Crystal record: LiGeTaO5 (Pnma)

LiGeTaO5 was modelled from LiGeNbO5 (Pnma) by replacing Nb by Ta.

We optimised the atoms and lattice with plane-wave PBE in VASP, keeping the symmetry. We then ran the hybrid PBE0 (VASP) and mBJ (VASP) on the result. For comparison we relaxed it with the machine-learned potential SevenNet-l3i5.

Computing times, on virtual CPUs of a shared server
Method | k-points | One run
PBE (VASP) | 3×3×3 | 4.3 min on 4 CPUs
mBJ (VASP) | 3×3×3 | 6.2 min on 4 CPUs
PBE0 (VASP) | 2×2×2 | 9 min on 16 CPUs
SevenNet-l3i5 | n/a | 1.8 s on 1 CPU
One run is the wall time to compute the 32-atom cell from scratch, at fixed geometry with those k-points, plus any analysis of its bands, orbitals and charges, which differs between methods.

The crystal is orthorhombic, Pnma (No. 62), with a = 7.737 Å, b = 6.794 Å, c = 7.667 Å. Its sites are Li 4a (0, 0, 0); O 8d (0.375, 0.040, 0.266), 4c (0.113, 3/4, 0.170), 4c (0.059, 1/4, 0.499), 4c (0.182, 1/4, 0.999); Ge 4c (0.370, 1/4, 0.132); Ta 4c (0.155, 1/4, 0.730). Li has 6 O at 2.06 to 2.31 Å; Ta has 6 O at 1.86 to 2.20 Å; Ge has 4 O at 1.76 to 1.77 Å.

At 0 K, SevenNet-l3i5 finds no imaginary vibration in a supercell of 64 atoms.

Property | Method and value
Band gap (eV) | PBE gives 3.90, PBE0 gives 6.28, mBJ gives 5.26
Formation energy (eV/atom) | PBE gives −2.333, SevenNet-l3i5 gives −2.323
Volume per atom (Å³) | PBE gives 12.59, SevenNet-l3i5 gives 12.62
Bulk modulus (GPa) | SevenNet-l3i5 gives 102
Harmonic-mean hole mass (m_e) | PBE gives 2.70, mBJ gives 3.25

In PBE the gap is indirect; the valence edge is mainly O p; the conduction edge is mainly Ta d.

A sample of this composition has been made, with a cell that fits C2/c (Mill' et al., 1990).